Relaxed structures from a DFT study of Cl on O's site in Y2O3 (Ia-3)

They can include metastable forms and reference structures, such as a clean host or a free molecule. Learned potentials proposed many of the starting structures, and made any amorphous part.

A periodic cell (ClO47Y32, charge +1), relaxed in r2SCAN:
80
Lattice="0 0 -10.6087 0 10.6087 0 10.6087 0 0" pbc="T T T"
Y 7.907 2.294 -10.577
Y 2.654 3.002 -10.602
Y 5.3 5.306 -10.608
Y 10.606 5.368 -10.559
Y 7.943 7.619 -10.604
Y 2.658 8.281 -10.608
Y 10.607 10.605 -10.607
O 3.816 1.37 -9.597
O 6.783 3.924 -9.554
O 1.5 6.694 -9.554
O 9.118 9.233 -9.585
O 4.272 9.091 -9.256
O 9.559 1.491 -9.233
O 1.028 3.815 -9.229
O 6.352 6.777 -9.227
O 6.674 1.028 -9.137
O 3.92 4.254 -9.111
O 9.223 6.358 -9.095
O 1.379 9.559 -9.121
Y 5.33 2.659 -8.339
Y 0 7.936 -8.327
Y 2.312 5.315 -7.958
Y 3.026 10.576 -7.997
Y 8.264 10.593 -7.991
Y 7.624 5.283 -7.945
Y 0.013 2.63 -7.608
Y 5.303 7.931 -7.624
O 1.438 1.029 -6.83
O 4.367 1.441 -6.759
O 9.244 4.227 -6.756
O 3.932 6.332 -6.79
O 9.496 9.025 -6.753
O 6.672 9.54 -6.808
O 6.357 3.785 -6.67
O 1.036 6.807 -6.67
O 9.135 1.308 -6.365
O 1.529 3.932 -6.372
O 6.802 6.663 -6.358
O 3.813 9.213 -6.363
Y 2.892 2.399 -5.521
Y 10.596 10.387 -5.525
Y 7.975 2.967 -5.276
Y 0.01 5.29 -5.276
Y 5.338 5.312 -5.297
Y 2.671 7.599 -5.305
Y 7.926 8.266 -5.308
Y 5.319 10.567 -5.308
O 6.787 1.361 -4.258
O 3.846 3.94 -4.287
O 9.119 6.684 -4.261
O 1.515 9.261 -4.263
Cl 0.862 1.743 -4.065
O 3.88 1.067 -3.881
O 4.269 6.791 -3.921
O 6.356 9.099 -3.926
O 9.254 9.568 -3.881
O 9.541 3.842 -3.823
O 6.69 4.249 -3.802
O 1.382 6.359 -3.804
Y 5.302 2.646 -2.999
Y 0.002 7.963 -2.998
Y 2.996 5.304 -2.652
Y 7.635 10.608 -2.668
Y 8.274 5.348 -2.647
Y 2.37 10.556 -2.607
Y 5.314 7.943 -2.31
Y 10.468 2.817 -2.032
O 9.197 1.07 -1.451
O 6.665 6.358 -1.484
O 3.933 9.556 -1.506
O 6.335 1.481 -1.388
O 4.248 3.809 -1.386
O 1.364 4.327 -1.431
O 9.56 6.833 -1.37
O 1.066 9.121 -1.382
O 1.473 1.399 -1.087
O 6.805 9.232 -1.059
O 3.808 6.678 -1.048
O 9.032 4.011 -0.932
Y 5.313 10.598 -0.018

A periodic cell (ClO47Y32, charge -1), relaxed in r2SCAN:
80
Lattice="0 0 -10.6087 0 10.6087 0 10.6087 0 0" pbc="T T T"
Y 5.32 0.01 -10.595
Y 7.957 7.622 -10.601
Y 2.669 8.267 -10.598
Y 0.011 10.603 -10.583
Y 7.875 2.292 -10.53
Y 0.028 5.358 -10.532
O 3.803 1.388 -9.605
O 6.766 3.939 -9.551
O 1.517 6.684 -9.565
O 9.136 9.224 -9.574
O 3.897 4.365 -9.3
O 4.282 9.095 -9.254
O 9.555 1.483 -9.218
O 1.025 3.787 -9.215
O 6.369 6.792 -9.245
O 6.676 1.002 -9.114
O 9.24 6.356 -9.089
O 1.392 9.546 -9.116
Y 0.048 7.901 -8.31
Y 5.188 2.78 -8.248
Y 3.052 10.58 -7.981
Y 8.262 10.587 -7.976
Y 7.637 5.277 -7.945
Y 2.414 5.165 -7.849
Y 0.013 2.63 -7.584
Y 5.315 7.936 -7.625
O 1.44 1.007 -6.845
O 4.451 1.291 -6.773
O 9.244 4.244 -6.758
O 3.919 6.443 -6.813
O 6.702 9.511 -6.788
O 6.488 3.754 -6.687
O 9.529 9.014 -6.732
O 1.038 6.792 -6.642
O 6.793 6.639 -6.375
O 9.141 1.299 -6.348
O 1.374 3.908 -6.285
O 3.812 9.205 -6.34
Y 2.964 2.48 -5.635
Y 0.004 10.404 -5.505
Y 5.226 5.185 -5.421
Y 7.986 2.961 -5.269
Y 10.604 5.293 -5.27
Y 2.673 7.602 -5.302
Y 7.924 8.235 -5.308
Y 5.318 10.547 -5.292
O 6.814 1.34 -4.246
O 3.811 3.908 -4.182
O 9.107 6.688 -4.231
O 1.517 9.265 -4.248
Cl 0.929 1.774 -4.066
O 3.927 1.027 -3.857
O 4.252 6.774 -3.937
O 6.386 9.074 -3.912
O 9.263 9.57 -3.864
O 9.532 3.843 -3.804
O 6.677 4.222 -3.815
O 1.371 6.364 -3.782
Y 5.3 2.632 -2.998
Y 0.006 7.96 -2.981
Y 2.998 5.297 -2.654
Y 8.255 5.333 -2.655
Y 7.64 10.6 -2.654
Y 2.387 10.572 -2.614
Y 5.309 7.936 -2.332
Y 10.454 2.797 -2.027
O 6.685 6.385 -1.511
O 3.943 9.561 -1.501
O 9.193 1.053 -1.424
O 6.343 1.48 -1.375
O 4.269 3.8 -1.403
O 1.354 4.315 -1.432
O 9.571 6.822 -1.361
O 1.068 9.121 -1.373
O 1.466 1.393 -1.086
O 3.823 6.692 -1.07
O 6.809 9.232 -1.047
O 9.026 4 -0.917
Y 2.662 3.018 -0.003
Y 5.322 5.307 -0.038

A periodic cell (ClO47Y32, atomic moments summing to 0.6 μB), relaxed in r2SCAN:
80
Lattice="0 0 -10.6087 0 10.6087 0 10.6087 0 0" pbc="T T T"
Y 5.316 0.002 -10.602
Y 7.953 7.617 -10.597
Y 2.666 8.27 -10.6
Y 0.008 10.601 -10.591
Y 7.888 2.291 -10.547
Y 0.016 5.358 -10.54
O 3.8 1.379 -9.592
O 9.129 9.227 -9.575
O 6.77 3.928 -9.545
O 1.522 6.674 -9.545
O 4.283 9.086 -9.254
O 9.554 1.485 -9.223
O 1.034 3.788 -9.219
O 3.91 4.313 -9.229
O 6.363 6.78 -9.232
O 6.664 1.028 -9.11
O 9.235 6.351 -9.086
O 1.387 9.544 -9.116
Y 5.248 2.723 -8.283
Y 0.029 7.912 -8.314
Y 3.045 10.563 -7.984
Y 8.261 10.59 -7.979
Y 2.364 5.232 -7.9
Y 7.631 5.277 -7.94
Y 0.007 2.63 -7.592
Y 5.313 7.927 -7.62
O 1.448 1.026 -6.85
O 4.429 1.323 -6.77
O 9.241 4.236 -6.753
O 3.926 6.386 -6.802
O 6.693 9.515 -6.795
O 6.435 3.762 -6.674
O 1.041 6.794 -6.653
O 9.523 9.022 -6.738
O 9.139 1.302 -6.351
O 6.794 6.642 -6.354
O 1.429 3.924 -6.327
O 3.815 9.194 -6.346
Y 2.955 2.458 -5.613
Y 0.004 10.404 -5.51
Y 5.272 5.232 -5.365
Y 7.983 2.962 -5.267
Y 0.003 5.288 -5.269
Y 2.675 7.593 -5.299
Y 7.932 8.248 -5.305
Y 5.321 10.546 -5.295
O 1.519 9.262 -4.258
O 6.805 1.345 -4.247
O 3.824 3.921 -4.218
O 9.115 6.686 -4.239
Cl 0.926 1.782 -4.079
O 3.908 1.048 -3.881
O 4.27 6.774 -3.93
O 6.381 9.078 -3.911
O 9.265 9.574 -3.871
O 9.533 3.841 -3.808
O 6.679 4.238 -3.81
O 1.378 6.359 -3.788
Y 5.301 2.634 -2.997
Y 0.007 7.962 -2.986
Y 7.64 10.599 -2.655
Y 2.999 5.297 -2.65
Y 8.265 5.338 -2.648
Y 2.382 10.569 -2.618
Y 5.314 7.937 -2.316
Y 10.461 2.801 -2.03
O 6.68 6.371 -1.495
O 3.941 9.563 -1.502
O 9.195 1.058 -1.433
O 6.338 1.478 -1.377
O 4.262 3.801 -1.396
O 1.358 4.319 -1.43
O 9.572 6.824 -1.36
O 1.071 9.12 -1.376
O 1.47 1.393 -1.09
O 3.818 6.684 -1.058
O 6.807 9.232 -1.042
O 9.031 4.002 -0.918
Y 2.661 3.008 -0.005
Y 5.313 5.304 -0.02

A periodic cell (ClO95Y64, charge +1), relaxed in r2SCAN:
160
Lattice="-10.6087 -10.6087 0 -10.6087 0 -10.6087 0 -10.6087 -10.6087" pbc="T T T"
O -12.104 -11.977 -20.191
O -14.885 -14.415 -19.836
O -17.302 -16.961 -19.719
Y -13.616 -15.906 -18.563
Y -12.959 -10.611 -18.602
Y -15.931 -13.256 -18.223
Y -10.589 -7.982 -18.218
O -16.84 -19.781 -17.364
O -17.297 -14.868 -17.403
O -11.726 -12.191 -17.359
O -14.556 -11.648 -17.408
O -9.162 -9.586 -17.436
O -14.899 -17.401 -17.292
O -19.682 -17.295 -16.982
O -14.43 -14.53 -16.959
O -12.076 -9.299 -16.969
Y -18.318 -18.82 -16.131
Y -10.618 -10.832 -16.135
Y -13.274 -18.218 -15.915
Y -15.895 -15.881 -15.901
Y -10.619 -15.898 -15.917
Y -18.573 -13.606 -15.91
Y -13.307 -12.932 -15.906
Y -10.588 -5.33 -15.876
O -14.435 -19.846 -14.866
O -17.374 -17.275 -14.89
O -12.11 -14.522 -14.864
O -9.091 -11.951 -14.87
O -14.42 -9.235 -14.866
Cl -9.746 -8.866 -14.672
O -11.654 -17.399 -14.541
O -16.96 -14.414 -14.524
O -14.869 -12.096 -14.529
O -11.96 -11.639 -14.485
O -6.73 -9.547 -14.483
O -14.537 -16.958 -14.408
O -19.832 -14.876 -14.406
O -9.232 -14.848 -14.419
O -11.68 -6.765 -14.418
Y -15.913 -18.568 -13.604
Y -10.611 -13.255 -13.605
Y -18.218 -15.909 -13.254
Y -12.914 -15.912 -13.258
Y -13.584 -10.602 -13.275
Y -2.993 -10.612 -13.256
Y -12.951 -5.256 -13.254
Y -8.242 -10.66 -13.209
Y -10.611 -18.563 -12.923
Y -15.903 -13.264 -12.912
Y -5.306 -13.267 -12.916
Y -10.748 -7.791 -12.629
O -11.991 -20.17 -12.103
O -9.231 -16.955 -12.104
O -14.531 -14.875 -12.095
O -17.286 -11.661 -12.11
O -6.682 -11.648 -12.102
O -12.014 -9.54 -12.054
O -11.643 -14.409 -11.988
O -20.17 -12.103 -11.984
O -9.551 -12.092 -11.991
O -14.873 -9.124 -11.99
O -4.27 -9.113 -11.989
O -6.36 -6.803 -11.992
O -9.244 -6.277 -12.032
O -11.664 -3.782 -11.974
O -12.103 -17.287 -11.652
O -17.4 -14.542 -11.651
O -14.396 -11.988 -11.666
O -9.131 -9.206 -11.689
O -6.808 -14.527 -11.648
O -3.827 -11.979 -11.647
O -12.183 -6.598 -11.532
Y -7.963 -18.226 -10.61
Y -10.609 -15.917 -10.609
Y -5.319 -15.906 -10.604
Y -13.255 -13.611 -10.604
Y -18.555 -12.921 -10.623
Y -7.963 -12.925 -10.589
Y -15.905 -10.626 -10.631
Y -10.611 -10.617 -10.595
Y -5.305 -10.598 -10.601
Y -13.31 -8.321 -10.566
Y -2.651 -8.293 -10.614
Y -7.949 -7.598 -10.594
Y -5.295 -5.309 -10.603
Y -10.611 -5.23 -10.554
Y -13.282 -2.981 -10.601
O -9.123 -14.528 -9.564
O -12.096 -11.989 -9.563
O -17.393 -9.241 -9.591
O -6.808 -9.225 -9.568
O -14.435 -6.68 -9.558
O -3.809 -6.688 -9.556
O -9.101 -3.917 -9.551
O -9.574 -17.411 -9.231
O -14.853 -14.441 -9.223
O -16.934 -12.13 -9.25
O -6.356 -12.096 -9.233
O -11.648 -9.114 -9.23
O -1.051 -9.114 -9.228
O -9.574 -6.786 -9.226
O -11.982 -14.881 -9.105
O -9.236 -11.651 -9.113
O -14.53 -9.583 -9.123
O -3.938 -9.561 -9.124
O -6.682 -6.348 -9.108
O -12 -4.237 -9.101
O -9.224 -1.046 -9.117
Y -10.615 -13.267 -8.29
Y -15.891 -7.952 -8.348
Y -5.302 -7.955 -8.289
Y -10.604 -2.664 -8.337
Y -8.307 -15.898 -7.968
Y -18.179 -10.648 -7.997
Y -7.621 -10.601 -7.951
Y -12.909 -10.615 -7.948
Y -8.292 -5.303 -7.942
Y -2.974 -5.33 -7.941
Y -10.615 -7.948 -7.606
Y -5.287 -2.679 -7.615
O -14.523 -11.674 -6.798
O -9.236 -9.557 -6.797
O -1.352 -6.387 -6.753
O -11.999 -6.339 -6.797
O -6.675 -4.274 -6.786
O -9.581 -14.435 -6.667
O -11.647 -12.1 -6.68
O -6.354 -9.113 -6.682
O -4.23 -6.829 -6.663
O -9.56 -3.778 -6.679
O -6.783 -1.395 -6.355
O -6.811 -11.985 -6.346
O -12.109 -9.226 -6.345
O -9.121 -6.669 -6.341
O -3.796 -3.947 -6.344
Y -13.245 -12.93 -5.307
Y -10.609 -10.605 -5.3
Y -5.317 -10.604 -5.301
Y -7.961 -8.295 -5.3
Y -2.624 -7.639 -5.268
Y -5.29 -5.324 -5.301
Y -7.93 -3.006 -5.3
Y -5.278 -0.044 -5.303
O -9.118 -11.987 -4.259
O -6.799 -6.681 -4.258
O -1.481 -3.932 -4.262
O -9.566 -9.115 -3.926
O -6.336 -3.818 -3.924
O -4.253 -1.51 -3.922
O -11.988 -11.654 -3.81
O -6.686 -9.56 -3.809
O -3.922 -6.354 -3.805
Y -10.606 -13.256 -2.993
Y -5.309 -7.955 -2.99
Y -8.3 -10.608 -2.654
Y -7.616 -5.303 -2.65
O -3.949 -4.242 -1.482
O -6.35 -6.793 -1.374
O -9.119 -9.229 -1.048
Y -10.607 -10.601 -0.006

A periodic cell (ClO95Y64, charge -1), relaxed in r2SCAN:
160
Lattice="-10.6087 -10.6087 0 -10.6087 0 -10.6087 0 -10.6087 -10.6087" pbc="T T T"
O -12.094 -11.965 -20.192
O -17.318 -16.849 -19.919
O -14.862 -14.39 -19.863
Y -13.595 -15.903 -18.567
Y -12.951 -10.608 -18.598
Y -15.914 -13.24 -18.237
Y -10.593 -7.971 -18.206
O -9.177 -9.599 -17.454
O -16.777 -19.917 -17.379
O -17.309 -14.729 -17.435
O -14.543 -11.631 -17.397
O -14.734 -17.417 -17.314
O -11.716 -12.182 -17.347
O -14.438 -14.534 -16.997
O -12.089 -9.29 -16.964
O -19.85 -17.307 -16.912
Y -18.248 -18.712 -16.248
Y -10.617 -10.8 -16.111
Y -16.007 -16.001 -16.037
Y -13.251 -18.222 -15.909
Y -10.609 -15.895 -15.914
Y -18.565 -13.59 -15.913
Y -13.32 -12.957 -15.912
Y -10.611 -5.315 -15.88
O -14.407 -19.857 -14.861
O -12.103 -14.525 -14.868
O -9.094 -11.949 -14.868
O -14.414 -9.231 -14.862
O -17.401 -17.299 -14.773
Cl -9.677 -8.824 -14.68
O -11.632 -17.383 -14.537
O -16.983 -14.427 -14.539
O -14.873 -12.093 -14.534
O -11.97 -11.644 -14.471
O -6.675 -9.572 -14.459
O -14.536 -16.984 -14.43
O -19.85 -14.86 -14.394
O -9.228 -14.841 -14.418
O -11.704 -6.769 -14.412
Y -15.912 -18.567 -13.597
Y -10.612 -13.252 -13.6
Y -18.221 -15.909 -13.259
Y -12.935 -15.917 -13.274
Y -13.592 -10.604 -13.264
Y -2.982 -10.602 -13.259
Y -12.944 -5.252 -13.251
Y -8.224 -10.638 -13.223
Y -10.607 -18.55 -12.921
Y -15.912 -13.278 -12.935
Y -5.297 -13.249 -12.924
Y -10.761 -7.816 -12.638
O -11.98 -20.164 -12.101
O -9.231 -16.942 -12.114
O -14.536 -14.877 -12.093
O -17.284 -11.656 -12.116
O -6.674 -11.639 -12.096
O -11.651 -14.406 -11.989
O -20.166 -12.091 -11.983
O -9.547 -12.091 -11.986
O -12.029 -9.548 -12.036
O -14.879 -9.115 -11.991
O -4.255 -9.112 -11.976
O -6.348 -6.806 -11.952
O -9.254 -6.29 -12.029
O -11.649 -3.779 -11.971
O -12.106 -17.283 -11.657
O -6.798 -14.507 -11.688
O -14.401 -11.992 -11.668
O -9.134 -9.207 -11.675
O -17.393 -14.537 -11.642
O -3.817 -11.962 -11.642
O -12.181 -6.598 -11.526
Y -10.591 -21.193 -10.606
Y -7.952 -18.201 -10.622
Y -10.586 -15.907 -10.587
Y -13.255 -13.61 -10.604
Y -18.544 -12.91 -10.624
Y -7.96 -12.943 -10.58
Y -15.898 -10.599 -10.602
Y -10.615 -10.622 -10.586
Y -5.301 -10.594 -10.602
Y -2.644 -8.288 -10.616
Y -7.951 -7.592 -10.592
Y -5.297 -5.306 -10.599
Y -10.607 -5.229 -10.558
Y -13.268 -2.964 -10.608
Y -13.347 -8.309 -10.528
O -9.115 -14.532 -9.573
O -12.091 -11.998 -9.559
O -17.405 -9.216 -9.604
O -6.802 -9.217 -9.566
O -3.809 -6.69 -9.552
O -14.453 -6.648 -9.563
O -9.093 -3.913 -9.552
O -9.579 -17.426 -9.228
O -14.856 -14.434 -9.224
O -16.932 -12.124 -9.247
O -6.352 -12.079 -9.237
O -11.646 -9.106 -9.222
O -1.063 -9.116 -9.231
O -9.572 -6.778 -9.22
O -11.984 -14.882 -9.102
O -9.228 -11.65 -9.105
O -14.529 -9.594 -9.115
O -3.938 -9.559 -9.115
O -6.679 -6.345 -9.093
O -11.983 -4.22 -9.106
O -9.218 -1.049 -9.129
Y -10.58 -13.297 -8.281
Y -5.301 -7.95 -8.287
Y -16.029 -7.818 -8.253
Y -10.594 -2.649 -8.333
Y -18.166 -10.627 -7.985
Y -7.615 -10.595 -7.952
Y -8.202 -16.031 -7.866
Y -12.922 -10.614 -7.95
Y -8.291 -5.3 -7.94
Y -2.984 -5.322 -7.944
Y -10.606 -7.946 -7.605
Y -5.284 -2.67 -7.612
O -14.505 -11.702 -6.793
O -9.225 -9.551 -6.798
O -1.404 -6.375 -6.755
O -11.943 -6.319 -6.808
O -6.67 -4.28 -6.791
O -11.629 -12.104 -6.675
O -6.345 -9.1 -6.681
O -4.249 -6.824 -6.663
O -9.554 -3.776 -6.683
O -9.578 -14.441 -6.645
O -6.783 -1.43 -6.354
O -6.807 -11.939 -6.337
O -12.089 -9.231 -6.349
O -9.104 -6.663 -6.337
O -3.793 -3.946 -6.342
Y -13.238 -12.925 -5.305
Y -10.603 -10.602 -5.306
Y -5.309 -10.597 -5.302
Y -7.956 -8.29 -5.306
Y -2.628 -7.627 -5.269
Y -5.289 -5.314 -5.303
Y -7.932 -3.002 -5.304
Y -5.285 -0.049 -5.293
O -9.114 -11.971 -4.253
O -6.797 -6.673 -4.277
O -1.5 -3.914 -4.236
O -9.563 -9.101 -3.931
O -6.332 -3.807 -3.933
O -4.22 -1.522 -3.912
O -11.974 -11.639 -3.811
O -6.685 -9.553 -3.813
O -3.927 -6.343 -3.803
Y -10.602 -13.246 -2.989
Y -5.307 -7.953 -3
Y -8.297 -10.599 -2.652
Y -7.609 -5.296 -2.659
O -3.924 -4.202 -1.517
O -6.34 -6.781 -1.431
O -9.12 -9.22 -1.062
Y -5.293 -5.282 -0.04

A periodic cell (ClO95Y64, atomic moments summing to 0.6 μB), relaxed in r2SCAN:
160
Lattice="-10.6087 -10.6087 0 -10.6087 0 -10.6087 0 -10.6087 -10.6087" pbc="T T T"
O -12.098 -11.977 -20.187
O -17.308 -16.905 -19.837
O -14.869 -14.409 -19.844
Y -13.603 -15.911 -18.56
Y -12.952 -10.616 -18.594
Y -15.923 -13.254 -18.226
Y -10.598 -7.978 -18.208
O -16.793 -19.889 -17.375
O -17.304 -14.801 -17.419
O -14.547 -11.648 -17.4
O -9.164 -9.587 -17.449
O -14.8 -17.418 -17.3
O -11.715 -12.189 -17.346
O -14.44 -14.544 -16.967
O -12.08 -9.298 -16.961
O -19.792 -17.301 -16.943
Y -18.26 -18.751 -16.217
Y -10.612 -10.814 -16.117
Y -15.961 -15.96 -15.975
Y -13.258 -18.228 -15.908
Y -10.613 -15.905 -15.91
Y -18.567 -13.603 -15.907
Y -13.31 -12.951 -15.907
Y -10.604 -5.326 -15.876
O -14.417 -19.858 -14.858
O -12.105 -14.529 -14.862
O -9.092 -11.954 -14.866
O -14.416 -9.241 -14.861
O -17.39 -17.292 -14.812
Cl -9.687 -8.83 -14.681
O -11.644 -17.397 -14.534
O -16.963 -14.434 -14.535
O -14.868 -12.104 -14.528
O -11.962 -11.644 -14.475
O -6.698 -9.557 -14.479
O -14.539 -16.972 -14.423
O -19.84 -14.874 -14.396
O -9.23 -14.851 -14.415
O -11.694 -6.776 -14.415
Y -15.911 -18.573 -13.597
Y -10.609 -13.259 -13.598
Y -12.924 -15.92 -13.263
Y -13.59 -10.61 -13.265
Y -2.986 -10.614 -13.255
Y -18.22 -15.916 -13.25
Y -8.227 -10.649 -13.218
Y -12.945 -5.262 -13.248
Y -10.609 -18.563 -12.919
Y -15.908 -13.278 -12.921
Y -5.299 -13.265 -12.917
Y -10.757 -7.811 -12.632
O -11.985 -20.174 -12.099
O -9.232 -16.954 -12.109
O -14.531 -14.88 -12.092
O -17.284 -11.663 -12.108
O -6.675 -11.648 -12.097
O -11.644 -14.415 -11.981
O -20.166 -12.103 -11.98
O -9.546 -12.096 -11.985
O -12.023 -9.551 -12.042
O -14.877 -9.126 -11.986
O -4.262 -9.12 -11.979
O -6.354 -6.812 -11.965
O -9.249 -6.293 -12.028
O -11.655 -3.786 -11.969
O -12.103 -17.29 -11.65
O -6.803 -14.523 -11.669
O -14.401 -11.996 -11.659
O -9.134 -9.213 -11.682
O -17.396 -14.545 -11.644
O -3.82 -11.976 -11.641
O -12.184 -6.607 -11.525
Y -7.954 -18.217 -10.624
Y -10.595 -15.921 -10.592
Y -13.256 -13.618 -10.598
Y -18.549 -12.922 -10.62
Y -7.96 -12.943 -10.582
Y -21.207 -10.6 -10.606
Y -15.904 -10.614 -10.609
Y -10.613 -10.625 -10.587
Y -5.302 -10.603 -10.596
Y -2.648 -8.298 -10.611
Y -7.952 -7.605 -10.588
Y -5.295 -5.314 -10.601
Y -10.609 -5.24 -10.554
Y -13.272 -2.978 -10.602
Y -13.332 -8.319 -10.54
O -9.108 -14.547 -9.552
O -12.095 -11.999 -9.556
O -17.408 -9.231 -9.589
O -6.807 -9.231 -9.563
O -14.449 -6.668 -9.552
O -3.809 -6.695 -9.553
O -9.097 -3.922 -9.549
O -9.568 -17.431 -9.227
O -14.856 -14.446 -9.22
O -16.931 -12.134 -9.245
O -6.353 -12.096 -9.233
O -11.651 -9.118 -9.222
O -1.057 -9.122 -9.227
O -9.574 -6.79 -9.217
O -11.98 -14.889 -9.101
O -9.233 -11.661 -9.107
O -14.541 -9.579 -9.104
O -3.938 -9.567 -9.115
O -6.682 -6.35 -9.1
O -11.991 -4.235 -9.098
O -9.221 -1.056 -9.12
Y -10.595 -13.291 -8.28
Y -5.304 -7.958 -8.288
Y -15.966 -7.886 -8.29
Y -10.597 -2.663 -8.329
Y -18.17 -10.651 -7.985
Y -8.256 -15.974 -7.913
Y -12.921 -10.618 -7.943
Y -7.618 -10.608 -7.948
Y -8.292 -5.309 -7.937
Y -2.98 -5.333 -7.94
Y -10.612 -7.955 -7.602
Y -5.286 -2.683 -7.609
O -14.514 -11.699 -6.793
O -9.23 -9.561 -6.796
O -1.385 -6.385 -6.75
O -11.969 -6.334 -6.798
O -6.672 -4.287 -6.785
O -9.575 -14.445 -6.653
O -11.637 -12.108 -6.676
O -6.349 -9.114 -6.679
O -4.244 -6.832 -6.662
O -9.559 -3.787 -6.677
O -6.783 -1.427 -6.35
O -6.807 -11.968 -6.338
O -12.099 -9.236 -6.342
O -9.113 -6.674 -6.336
O -3.795 -3.953 -6.34
Y -13.24 -12.933 -5.303
Y -10.605 -10.611 -5.302
Y -5.312 -10.608 -5.299
Y -7.959 -8.301 -5.3
Y -2.631 -7.638 -5.268
Y -5.289 -5.326 -5.297
Y -7.933 -3.012 -5.3
Y -5.282 -0.056 -5.293
O -9.115 -11.985 -4.253
O -6.798 -6.686 -4.267
O -1.492 -3.927 -4.242
O -9.566 -9.115 -3.926
O -6.335 -3.818 -3.926
O -4.233 -1.525 -3.912
O -11.978 -11.652 -3.807
O -6.685 -9.565 -3.81
O -3.925 -6.354 -3.799
Y -10.602 -13.257 -2.987
Y -5.307 -7.962 -2.995
Y -8.297 -10.609 -2.651
Y -7.611 -5.306 -2.655
O -3.933 -4.227 -1.498
O -6.342 -6.791 -1.407
O -9.12 -9.231 -1.054
Y -5.306 -5.293 -0.019

A periodic cell (ClO47Y32, charge -1), relaxed in r2SCAN:
80
Lattice="0 0 -10.6087 0 10.6087 0 10.6087 0 0" pbc="T T T"
Y 2.668 3.036 -10.577
Y 7.929 7.626 -10.594
Y 10.59 5.374 -10.508
O 3.83 1.386 -9.584
O 6.788 3.924 -9.558
O 9.116 9.242 -9.6
O 1.499 6.712 -9.508
O 4.27 9.106 -9.251
O 9.537 1.498 -9.237
O 1.017 3.812 -9.191
O 6.343 6.78 -9.222
O 6.662 1.042 -9.146
O 3.928 4.268 -9.091
O 9.201 6.379 -9.064
O 1.375 9.579 -9.115
Y 5.314 2.66 -8.288
Y 0.003 7.931 -8.315
Y 3.025 0.011 -7.976
Y 8.231 10.585 -7.996
Y 2.302 5.303 -7.926
Y 7.641 5.272 -7.931
Y 10.608 2.614 -7.601
Y 5.29 7.934 -7.623
O 1.404 1.007 -6.847
O 3.938 6.334 -6.787
O 9.387 8.954 -6.792
O 6.628 9.556 -6.806
O 4.283 1.499 -6.682
O 6.401 3.775 -6.673
O 9.258 4.214 -6.737
O 1.043 6.798 -6.638
O 9.111 1.266 -6.4
O 1.513 3.905 -6.409
O 6.803 6.665 -6.379
O 3.795 9.215 -6.361
Y 0.039 10.249 -5.622
Y 2.675 2.412 -5.286
Y 8.001 2.943 -5.268
Y 5.371 5.298 -5.298
Y 2.685 7.586 -5.274
Y 7.907 8.241 -5.287
Y 5.278 10.594 -5.306
Y 0.099 5.193 -5.153
O 4.002 3.905 -4.378
O 6.784 1.345 -4.266
O 1.532 9.245 -4.263
O 9.118 6.663 -4.232
Cl 0.508 1.46 -4.044
O 4.288 6.755 -3.923
O 6.324 9.1 -3.918
O 9.23 9.502 -3.904
O 3.863 1.017 -3.834
O 9.463 3.836 -3.814
O 6.706 4.247 -3.786
O 1.399 6.446 -3.765
Y 5.305 2.636 -3.016
Y 10.601 7.962 -2.979
Y 2.933 5.149 -2.745
Y 7.668 10.607 -2.68
Y 8.27 5.334 -2.632
Y 2.333 10.587 -2.59
Y 5.273 7.925 -2.304
Y 0.058 2.944 -2.106
O 9.226 1.082 -1.48
O 6.66 6.362 -1.478
O 3.913 9.568 -1.489
O 6.351 1.476 -1.402
O 4.287 3.795 -1.384
O 1.043 9.133 -1.368
O 9.549 6.847 -1.341
O 1.433 4.478 -1.233
O 6.798 9.235 -1.058
O 1.483 1.427 -1.028
O 3.801 6.681 -1.027
O 9.088 4.021 -0.939
Y 5.309 0.007 -0.027
Y 10.595 0.032 -0.005
Y 7.942 2.312 -0.014
Y 5.28 5.311 -0.008
Y 2.648 8.277 0

A periodic cell (ClO47Y32, charge +1), relaxed in HSE06:
80
Lattice="0 0 -10.6087 0 10.6087 0 10.6087 0 0" pbc="T T T"
Y 7.906 2.288 -10.578
Y 2.655 3.008 -10.601
Y 5.3 5.305 -10.608
Y 10.607 5.37 -10.558
Y 7.94 7.614 -10.6
Y 10.608 10.606 -10.607
O 3.817 1.372 -9.598
O 6.781 3.92 -9.552
O 1.499 6.697 -9.556
O 9.123 9.232 -9.587
O 4.272 9.092 -9.254
O 9.559 1.489 -9.231
O 1.029 3.818 -9.228
O 6.348 6.773 -9.224
O 6.679 1.03 -9.137
O 3.916 4.254 -9.112
O 9.221 6.356 -9.097
O 1.38 9.559 -9.122
Y 5.329 2.659 -8.343
Y -0.001 7.932 -8.333
Y 2.308 5.318 -7.959
Y 3.033 10.575 -7.999
Y 8.268 10.59 -7.992
Y 7.618 5.286 -7.943
Y 0.012 2.632 -7.606
Y 5.305 7.934 -7.62
O 1.438 1.026 -6.828
O 4.364 1.44 -6.76
O 9.242 4.227 -6.755
O 3.929 6.335 -6.788
O 9.503 9.03 -6.752
O 6.676 9.542 -6.802
O 6.356 3.787 -6.672
O 1.038 6.808 -6.671
O 9.137 1.311 -6.369
O 1.529 3.929 -6.376
O 6.799 6.666 -6.355
O 3.814 9.21 -6.362
Y 2.893 2.396 -5.525
Y 10.589 10.389 -5.522
Y 7.976 2.972 -5.277
Y 0.011 5.291 -5.279
Y 5.337 5.313 -5.297
Y 2.672 7.593 -5.302
Y 7.928 8.27 -5.308
Y 5.318 10.566 -5.31
O 6.783 1.364 -4.259
O 3.848 3.936 -4.289
O 9.123 6.686 -4.258
O 1.507 9.26 -4.267
Cl 0.863 1.736 -4.069
O 3.875 1.068 -3.882
O 4.271 6.79 -3.919
O 6.357 9.103 -3.924
O 9.253 9.566 -3.88
O 9.54 3.848 -3.821
O 6.69 4.25 -3.806
O 1.385 6.357 -3.807
Y 5.305 2.647 -3.001
Y 0.002 7.96 -2.999
Y 7.631 0.001 -2.668
Y 3.002 5.305 -2.651
Y 8.276 5.345 -2.647
Y 2.371 10.546 -2.606
Y 5.315 7.941 -2.305
Y 10.464 2.82 -2.023
O 9.197 1.071 -1.451
O 6.668 6.357 -1.481
O 3.936 9.557 -1.503
O 6.333 1.479 -1.391
O 4.247 3.81 -1.39
O 1.364 4.326 -1.43
O 9.557 6.83 -1.372
O 1.065 9.123 -1.385
O 1.473 1.403 -1.094
O 6.804 9.23 -1.06
O 3.81 6.68 -1.047
O 9.037 4.008 -0.93
Y 2.659 8.287 0
Y 5.316 10.597 -0.014
